Crystal record: BaAu6Ge (R-3m)

The starting structure is a calculated one from the Alexandria database (agm003769999).

The geometry is from r2SCAN (our DFT code, 500 eV cutoff) under symmetry constraints. Values from PBEsol (our DFT code) and the machine-learned potential MACE-MPA-0 follow a separate relaxation.

Computing times, on virtual CPUs of a shared Intel Xeon server
Method | k-points | One run
r2SCAN (our DFT code) | 7×7×7 | 2.5 min on 1 CPU
r2SCAN (VASP) | 7×7×7 | not given
PBEsol (our DFT code) | 7×7×7 | 1.7 min on 1 CPU
TM (VASP) | 7×7×7 | not given
r2SCAN+D3(BJ)-ATM (our DFT code) | 7×7×7 | 1.8 min on 1 CPU
HSE06 (our DFT code) | 7×7×7 | 2 min on 12 CPUs
MACE-MPA-0 | n/a | under 1 s on 1 CPU
One run is the wall time to compute the 8-atom cell from scratch, at fixed geometry with those k-points, plus any analysis of its bands, orbitals and charges, which differs between methods.

The density of states is a broadened average over interpolated bands, and can be 20% or more from the value at the Fermi level itself.

Property | r2SCAN | PBEsol | MACE-MPA-0
Formation energy (eV/atom) | −0.324 | −0.264 | −0.291
Volume per atom (Å³) | 22.76 | 22.06 | 23.59
Bulk modulus (GPa) | n/a | 95 | 73
Density of states at E_F (states/eV per atom) | 0.32 | 0.33 | n/a
Shear modulus (GPa) | n/a | 15 | 11
Highest phonon at Γ (cm⁻¹) | n/a | 228 | 200

It has no band gap in r2SCAN. It has none in HSE06 either.

At 0 K, PBEsol finds no imaginary vibration at the zone centre, though MACE-MPA-0 finds a vibration that is very soft or unstable.

The crystal is trigonal (R-3m). Its primitive cell in fractional coordinates:
a, b, c = 5.987, 5.987, 5.987 Å; α, β, γ = 69.58°, 69.58°, 69.58°
Ge 0.5 0.5 0.5
Ba 0 0 0
Au 0.3668 0.9667 0.3668
Au 0.6332 0.0333 0.6332
Au 0.3668 0.3668 0.9667
Au 0.6332 0.6332 0.0333
Au 0.9667 0.3668 0.3668
Au 0.0333 0.6332 0.6332